Relaxed structures: ZrTaNi2Ge4

Shear strain was applied to ZrTaNi2Ge4 between [001] and [100]. The strain is the decrease of the right angle between them, in hundredths of a radian. Only the atoms relaxed in the strained cells.

ZrTaNi2Ge4 (P4mm), +1.2% shear strain between [001] and [100], relaxed in r2SCAN (VASP):
{"group": "Pm", "cell": {"a": 3.721, "b": 3.721, "c": 8.904, "beta": 90.69}, "sites": [["Ge", "1a", 0.4998, 0, 0.7501], ["Ge", "1a", 0.9995, 0, 0.4304], ["Ge", "1b", 0.0008, 0.5, 0.7502], ["Ge", "1b", 0.5004, 0.5, 0.1038], ["Ni", "1a", 0.4981, 0, 0.2664], ["Ni", "1b", 0.0021, 0.5, 0.2664], ["Ta", "1b", 0.4988, 0.5, 0.52], ["Zr", "1a", 0.0006, 0, 0.9951]]}

ZrTaNi2Ge4 (P4mm), +1.2% shear strain between [001] and [100], relaxed in PBEsol (VASP):
{"group": "Pm", "cell": {"a": 3.713, "b": 3.713, "c": 8.779, "beta": 90.69}, "sites": [["Ge", "1a", 0.4996, 0, 0.7514], ["Ge", "1a", 0.9995, 0, 0.4331], ["Ge", "1b", 0.0009, 0.5, 0.7515], ["Ge", "1b", 0.5004, 0.5, 0.0989], ["Ni", "1a", 0.4981, 0, 0.2658], ["Ni", "1b", 0.0021, 0.5, 0.2658], ["Ta", "1b", 0.499, 0.5, 0.5183], ["Zr", "1a", 0.0004, 0, 0.9976]]}

ZrTaNi2Ge4 (P4mm), +2.4% shear strain between [001] and [100], relaxed in r2SCAN (VASP):
{"group": "Pm", "cell": {"a": 3.721, "b": 3.721, "c": 8.904, "beta": 91.38}, "sites": [["Ge", "1a", 0.4998, 0, 0.7501], ["Ge", "1a", 0.9989, 0, 0.4304], ["Ge", "1b", 0.0017, 0.5, 0.7502], ["Ge", "1b", 0.5008, 0.5, 0.1037], ["Ni", "1a", 0.496, 0, 0.2664], ["Ni", "1b", 0.0041, 0.5, 0.2663], ["Ta", "1b", 0.4974, 0.5, 0.52], ["Zr", "1a", 0.0013, 0, 0.9951]]}

ZrTaNi2Ge4 (P4mm), +2.4% shear strain between [001] and [100], relaxed in PBEsol (VASP):
{"group": "Pm", "cell": {"a": 3.713, "b": 3.713, "c": 8.779, "beta": 91.38}, "sites": [["Ge", "1a", 0.499, 0, 0.7514], ["Ge", "1a", 0.9992, 0, 0.433], ["Ge", "1b", 0.0016, 0.5, 0.7515], ["Ge", "1b", 0.5008, 0.5, 0.0989], ["Ni", "1a", 0.4962, 0, 0.2658], ["Ni", "1b", 0.0041, 0.5, 0.2657], ["Ta", "1b", 0.4983, 0.5, 0.5183], ["Zr", "1a", 0.0008, 0, 0.9976]]}

ZrTaNi2Ge4 (P4mm), +3.6% shear strain between [001] and [100], relaxed in r2SCAN (VASP):
{"group": "Pm", "cell": {"a": 3.722, "b": 3.721, "c": 8.905, "beta": 92.06}, "sites": [["Ge", "1a", 0.4994, 0, 0.75], ["Ge", "1a", 0.9986, 0, 0.4304], ["Ge", "1b", 0.0024, 0.5, 0.7503], ["Ge", "1b", 0.5012, 0.5, 0.1037], ["Ni", "1a", 0.4942, 0, 0.2664], ["Ni", "1b", 0.0062, 0.5, 0.2662], ["Ta", "1b", 0.4963, 0.5, 0.52], ["Zr", "1a", 0.0018, 0, 0.9952]]}

ZrTaNi2Ge4 (P4mm), +3.6% shear strain between [001] and [100], relaxed in PBEsol (VASP):
{"group": "Pm", "cell": {"a": 3.714, "b": 3.713, "c": 8.78, "beta": 92.06}, "sites": [["Ge", "1a", 0.4987, 0, 0.7513], ["Ge", "1a", 0.9988, 0, 0.4331], ["Ge", "1b", 0.0025, 0.5, 0.7517], ["Ge", "1b", 0.5012, 0.5, 0.0988], ["Ni", "1a", 0.4943, 0, 0.2658], ["Ni", "1b", 0.006, 0.5, 0.2657], ["Ta", "1b", 0.4973, 0.5, 0.5182], ["Zr", "1a", 0.0011, 0, 0.9977]]}
